Relaxed structures: ScN

Films of ScN with (11-20) faces were cut to different thicknesses. Each has the bulk's composition, and bare surfaces. The in-plane lattice was held at the bulk's, and all atoms relaxed.

The (11-20) surface of ScN (P63/mmc), 5.5 Å film, relaxed in PBEsol (GPAW):
12
Lattice="6.3923 0 0 0 4.4513 0 0 0 16.6969" pbc="T T F"
N 1.011 1.959 6.557
Sc 5.372 1.959 6.551
Sc 1.02 4.184 6.551
N 5.381 4.184 6.557
Sc 2.115 1.959 8.348
N 4.289 1.959 8.348
N 2.103 4.184 8.348
Sc 4.277 4.184 8.348
N 1.011 1.959 10.14
Sc 5.372 1.959 10.146
Sc 1.02 4.184 10.146
N 5.381 4.184 10.14

The (11-20) surface of ScN (P63/mmc), 9.2 Å film, relaxed in PBEsol (GPAW):
20
Lattice="6.3923 0 0 0 4.4513 0 0 0 20.3938" pbc="T T F"
N 1.01 1.959 6.564
Sc 5.368 1.959 6.553
Sc 1.025 4.184 6.553
N 5.383 4.184 6.564
Sc 2.123 1.959 8.341
N 4.276 1.959 8.337
N 2.116 4.184 8.337
Sc 4.27 4.184 8.341
N 1.067 1.959 10.197
Sc 5.333 1.959 10.197
Sc 1.059 4.184 10.197
N 5.325 4.184 10.197
Sc 2.123 1.959 12.052
N 4.276 1.959 12.057
N 2.116 4.184 12.057
Sc 4.27 4.184 12.052
N 1.01 1.959 13.83
Sc 5.368 1.959 13.841
Sc 1.025 4.184 13.841
N 5.383 4.184 13.83
